Computed properties of GeZrF6 (Cmme)

GeZrF6 was built from PbZrF6 (Cmme) by replacing Pb by Ge.

The geometry is from r2SCAN (VASP, 520 eV cutoff) under symmetry constraints. Single-point runs followed with the hybrid HSE06 (VASP). Values from PBEsol (VASP) and the machine-learned potential SevenNet-0+D3(BJ) follow a separate relaxation.

Computing times, on virtual CPUs of a shared Intel Xeon server
Method | k-points | One run
r2SCAN (VASP) | 5×5×5 | 5.6 min on 4 CPUs
PBEsol (VASP) | 5×5×5 | 4 min on 2 CPUs
HSE06 (VASP) | 3×3×3 | 10 min on 16 CPUs
HSE06+BSE (VASP) | 3×3×4 | 10 min on 16 CPUs
SevenNet-0+D3(BJ) | n/a | under 1 s on 1 CPU
One run is the wall time to compute the 16-atom cell from scratch, at fixed geometry with those k-points, plus any analysis of its bands, orbitals and charges, which differs between methods. The time of a method with +BSE in its name includes its semilocal bands and screening, but not the run whose gap it borrows.

A machine-learned potential finds that this structure, once disturbed, distorts and gains at least 14 meV per atom. Optical values are for the mean permittivity over polarisations, from direct transitions, broadened by 0.1 eV or more, and lack excitons, local fields and phonons. They have a k-mesh of their own (8×8×8), which can leave them a few per cent off. For HSE06 they come from the transitions of r2SCAN, all moved by the difference between the direct gaps, which can jump by a few tenths of an eV where that gap changes its k-point or its bands. The onset of absorption is not the band gap. In tests on known crystals, it was typically 23% too low in PBEsol and 8% too low in r2SCAN, but 9% too high with the hybrid HSE06. In tests on transparent crystals, the index at 589 nm was typically 11% too high in PBEsol and 6% too high in r2SCAN, and 3 or 4% off with the hybrid HSE06.

{"space_group": "Cmme (No. 67)", "abc_angstrom": [7.259, 11.039, 5.411], "angles": [90, 90, 90], "sites": [["F", "8m", 0, 0.5691, 0.1659], ["F", "16o", 0.1766, 0.1347, 0.2486], ["Zr", "4a", 0.25, 0, 0], ["Ge", "4g", 0, 0.25, 0.4291]]}

Zr has 8 F at 2.07 to 2.16 Å; Ge has 4 F at 2.05 Å.

At 0 K, SevenNet-0+D3(BJ) finds it unstable, with imaginary vibration at the zone centre (down to 95i cm⁻¹).

Band gap (eV): r2SCAN gives 4.92, HSE06 gives 6.01, PBEsol gives 4.62
Formation energy (eV/atom): r2SCAN gives −3.336, PBEsol gives −3.113, SevenNet-0+D3(BJ) gives −3.013
Volume per atom (Å³): r2SCAN gives 13.55, PBEsol gives 13.40, SevenNet-0+D3(BJ) gives 13.57
Onset of strong absorption (10 per μm), in eV: r2SCAN gives 5.75, HSE06 gives 6.82, PBEsol gives 5.31
Reflectance at 589 nm (%): r2SCAN gives 7.0, HSE06 gives 6.1, PBEsol gives 8.4
Refractive index at 589 nm: r2SCAN gives 1.72, HSE06 gives 1.66, PBEsol gives 1.82

In r2SCAN the gap is direct; the valence edge is mainly F p and Ge s; the conduction edge is mainly Zr d. Excitons were added by the Bethe-Salpeter equation (HSE06+BSE, in VASP), on PBEsol bands moved rigidly to the gap of HSE06. In tests, such excitons' binding energies lay up to 35% above those of published calculations. The ions are held still. In a polar crystal their screening weakens the real binding, at times severalfold if it is well under 1 eV. The equation's k-mesh and limited bands can put its refractive index 5% off, or 10% near the absorption edge. HSE06's gap is often 1 to 3 eV too narrow in a wide-gap crystal, and about 1 eV in a thin film, which puts the excitons too low by as much, and an index up to 15% too high. In HSE06+BSE, the lowest direct exciton's binding energy is 1.16 eV, the lowest bright exciton's energy is 4.98 eV and the mean refractive index at 589 nm is 1.85. The binding energy counts from the smallest direct gap, and that exciton is dark or weak.